Computed properties of Sr3CaPb2Sn2O12 (P1)

Sr3CaPb2Sn2O12 was modelled from Sr2PbSnO6 (P21/c) by replacing 25% of the Sr by Ca in an ordered pattern.

How was it computed?
The DFT code relaxed the cell in r2SCAN, with the DFT code's soft PAW datasets, plane waves to 500 eV, Gaussian smearing of 0.02 eV. A copy was also relaxed with the hybrid HSE06.

Computing times, on virtual CPUs of a shared AMD EPYC server
Method | k-points | One run
r2SCAN | 5×4×3 | 2.8 min on 1 CPU
HSE06 | 3×3×2 | 84 s on 2 CPUs
One run is the wall time to compute the 20-atom cell from scratch, at fixed geometry with those k-points, plus any analysis of its bands, orbitals and charges, which differs between methods. Semilocal runs correct the energies, forces and stresses of HSE06 for a coarse k-mesh, and a single run's time leaves them out.

Spin-orbit coupling is left out of the properties listed below, though the crystal holds Pb. The HSE06 k-mesh is coarse, which can put its gap about 0.05 eV off.

Where are the atoms?
The crystal is triclinic (P1). Its primitive cell in POSCAR format:
Sr3CaPb2Sn2O12
1.0
5.7465 -0.0053 0
-0.0054 5.8624 -0.0014
-5.7362 0.0033 8.1792
O Ca Sr Sn Pb
12 1 3 2 2
Direct
0.172 0.5216 0.7571
0.8528 0.4735 0.2435
0.8299 0.0313 0.7428
0.1699 0.952 0.2561
0.2492 0.1978 0.5417
0.7381 0.7959 0.4533
0.7406 0.7044 0.9539
0.2619 0.3065 0.0557
0.3471 0.7159 0.548
0.6331 0.2939 0.4431
0.6503 0.2113 0.9552
0.3479 0.7821 0.0505
0.2637 0.5538 0.2497
0.7381 0.4601 0.7495
0.7422 0.0427 0.2501
0.2621 0.9535 0.7499
0.5042 0.5 0.0027
0.4971 0.0015 0.4979
0.9976 0.4994 0.4972
0.0022 0.0028 0.0019

What is known of its stability?
At 0 K, r2SCAN finds no imaginary vibration at the zone centre. Its r2SCAN energy of mixing from Sr2PbSnO6 and Ca2PbSnO6 in the P21/c structure is +6 meV/atom.

What does the calculation predict?
Property | r2SCAN | HSE06
Band gap (eV) | 1.69 | 2.49
Formation energy (eV/atom) | −2.201 | −1.984
Volume per atom (Å³) | 13.78 | 13.64
Mean static permittivity | 18.6 | n/a

In r2SCAN the gap is indirect; the valence edge is mainly O p.